Relaxed structures: Ge

In pure Ge, one Ge atom in 32 was replaced by C or Ga. All runs used one cell of 32 atoms, in which the atoms and the lattice relaxed.

C substituting for Ge in Ge (Fd-3m), 1 in 32, relaxed in PBE (GPAW):
{"group": "I-43m", "cell": {"a": 11.386}, "sites": [["C", "2a", 0, 0, 0], ["Ge", "6b", 0, 0, 0.5], ["Ge", "8c", 0.1071, 0.1071, 0.8929], ["Ge", "24g", 0.0012, 0.2442, 0.2442], ["Ge", "24g", 0.1246, 0.3718, 0.6282]]}

Ga substituting for Ge in Ge (Fd-3m), 1 in 32, relaxed in PBE (GPAW):
{"group": "I-43m", "cell": {"a": 11.537}, "sites": [["Ga", "2a", 0, 0, 0], ["Ge", "6b", 0, 0, 0.5], ["Ge", "8c", 0.1241, 0.1241, 0.8759], ["Ge", "24g", 0.0016, 0.25, 0.75], ["Ge", "24g", 0.1246, 0.1246, 0.3744]]}
